Relaxed structures: LiAg2BiCl6

One point defect at a time was put into LiAg2BiCl6: Cl vacancy (site 1 of 2); Ag vacancy (site 1 of 2); Li-on-Ag antisite (site 1 of 2). The perfect cell has 30 atoms. Its lattice was held, and the atoms relaxed.

LiAg2BiCl6 (R3), relaxed in PBEsol (VASP):
{"group": "R3", "cell": {"a": 6.738, "c": 17.967}, "sites": [["Ag", "3a", 0, 0, 0.207], ["Ag", "3a", 0, 0, 0.707], ["Bi", "3a", 0, 0, 0.5041], ["Cl", "9b", 0.0084, 0.3048, 0.093], ["Cl", "9b", 0.0086, 0.6499, 0.2645], ["Li", "3a", 0, 0, 0.0012]]}

LiAg2BiCl6 (R3), relaxed in r2SCAN-L (VASP):
{"group": "R3", "cell": {"a": 6.831, "c": 17.992}, "sites": [["Ag", "3a", 0, 0, 0.2863], ["Ag", "3a", 0, 0, 0.787], ["Bi", "3a", 0, 0, 0.4965], ["Cl", "9b", 0.0323, 0.6958, 0.0708], ["Cl", "9b", 0.0451, 0.3593, 0.5761], ["Li", "3a", 0, 0, 0.9977]]}

A neutral Cl vacancy (site 1 of 2) in LiAg2BiCl6 (R3), 30-atom cell, spin-polarized, relaxed in PBEsol (VASP):
29
Lattice="-6.7379 0 0 3.3689 -5.8352 0 0 0 17.9667" pbc="T T T"
Cl -5.416 -1.918 1.221
Cl -2.336 -3.913 1.288
Cl -2.204 -0.227 1.319
Ag 0.037 -3.926 2.275
Bi -3.34 -2.036 2.949
Cl 1.917 -3.896 4.341
Cl -4.55 -0.015 4.304
Cl -1.014 -2.196 4.4
Ag -0.145 -0.004 5.489
Li -0.184 -4.271 5.795
Cl -2.254 -4.004 7.111
Cl -2.236 -0.062 7.228
Ag -3.716 -1.736 8.345
Bi -6.432 -0.19 8.751
Cl -4.293 -3.444 10.073
Cl -1.207 -1.845 10.246
Cl -1.105 -5.775 10.516
Ag 0.22 -3.707 11.304
Li -3.298 -1.9 11.762
Cl 1.03 -5.696 13.164
Cl -2.157 -3.661 13.293
Cl -5.531 -2.032 13.296
Ag -3.348 -5.768 14.238
Bi 0.002 -3.859 14.888
Cl -1.327 -5.773 16.305
Cl 2.3 -4.15 16.349
Cl -0.958 -1.785 16.354
Ag -3.375 -1.969 17.16
Li -6.702 -0.038 17.937

A neutral Ag vacancy (site 1 of 2) in LiAg2BiCl6 (R3), 30-atom cell, spin-polarized, relaxed in PBEsol (VASP):
29
Lattice="-6.7379 0 0 3.3689 -5.8352 0 0 0 17.9667" pbc="T T T"
Cl -2.347 -3.8 1.242
Cl -5.486 -1.903 1.242
Cl -2.274 -0.132 1.242
Ag 0 -3.89 2.384
Bi -3.369 -1.945 2.878
Cl -1.055 -5.623 4.252
Cl 2.028 -3.937 4.252
Cl -0.974 -2.11 4.252
Ag 0 0 5.412
Li 0 -3.89 5.924
Cl -2.328 -3.952 7.11
Cl -5.628 -1.843 7.11
Cl -2.151 -0.04 7.11
Ag -3.369 -1.945 8.518
Bi 0 0 8.861
Cl -4.47 -3.757 10.14
Cl -1.249 -1.993 10.14
Cl -4.387 -0.086 10.14
Ag 0 -3.89 11.489
Li -3.369 -1.945 12.841
Cl 1.04 -5.714 13.156
Cl -2.099 -3.879 13.156
Cl 1.06 -2.078 13.156
Bi 0 -3.89 14.893
Cl -1.277 -5.807 16.311
Cl 2.298 -4.038 16.311
Cl -1.021 -1.826 16.311
Ag -3.369 -1.945 17.29
Li 0 0 17.556

A neutral Li-on-Ag antisite (site 1 of 2) in LiAg2BiCl6 (R3), 30-atom cell, relaxed in PBEsol (VASP):
30
Lattice="-6.7379 0 0 3.3689 -5.8352 0 0 0 17.9667" pbc="T T T"
Cl -2.378 -3.826 1.193
Cl -5.493 -1.863 1.193
Cl -2.236 -0.146 1.193
Ag 0 -3.89 2.273
Bi -3.369 -1.945 2.891
Cl -0.976 -5.674 4.3
Cl 2.033 -3.843 4.3
Cl -1.057 -2.153 4.3
Ag 0 0 5.287
Li 0 -3.89 5.964
Cl 1.243 -5.737 7.239
Cl -2.221 -4.044 7.239
Cl 0.978 -1.89 7.239
Ag -3.369 -1.945 8.277
Bi 0 0 8.94
Cl -4.34 -3.715 10.328
Cl -1.351 -1.901 10.328
Cl -4.416 -0.22 10.328
Ag 0 -3.89 11.256
Li -3.369 -1.945 12.059
Cl 1.118 -5.759 13.235
Cl -2.178 -3.924 13.235
Cl 1.06 -1.987 13.235
Li 0 0 14.483
Bi 0 -3.89 14.835
Cl -1.377 -5.802 16.222
Cl 2.345 -4.127 16.222
Cl -0.967 -1.741 16.222
Ag -3.369 -1.945 17.175
Li 0 0 17.939

A neutral Li-on-Ag antisite (site 1 of 2) in LiAg2BiCl6 (R3), 30-atom cell, relaxed in r2SCAN (VASP):
30
Lattice="-6.8224 0 0 3.4112 -5.9084 0 0 0 18.0923" pbc="T T T"
Cl -2.448 -3.895 1.218
Cl -5.56 -1.841 1.218
Cl -2.226 -0.172 1.218
Ag 0 -3.939 2.251
Bi -3.411 -1.969 2.906
Cl -0.948 -5.768 4.342
Cl 2.058 -3.845 4.342
Cl -1.11 -2.203 4.342
Ag 0 0 5.27
Li 0 -3.939 6.01
Cl 1.265 -5.766 7.307
Cl -2.215 -4.121 7.307
Cl 0.95 -1.93 7.307
Ag -3.411 -1.969 8.299
Bi 0 0 9.001
Cl -4.357 -3.781 10.412
Cl -1.369 -1.883 10.412
Cl -4.507 -0.244 10.412
Ag 0 -3.939 11.258
Li -3.411 -1.969 12.176
Cl 1.121 -5.845 13.35
Cl -2.211 -3.957 13.35
Cl 1.09 -2.015 13.35
Li 0 0 14.56
Bi 0 -3.939 14.931
Cl -1.396 -5.834 16.341
Cl 2.339 -4.2 16.341
Cl -0.943 -1.783 16.341
Ag -3.411 -1.969 17.242
Li 0 0 18.062
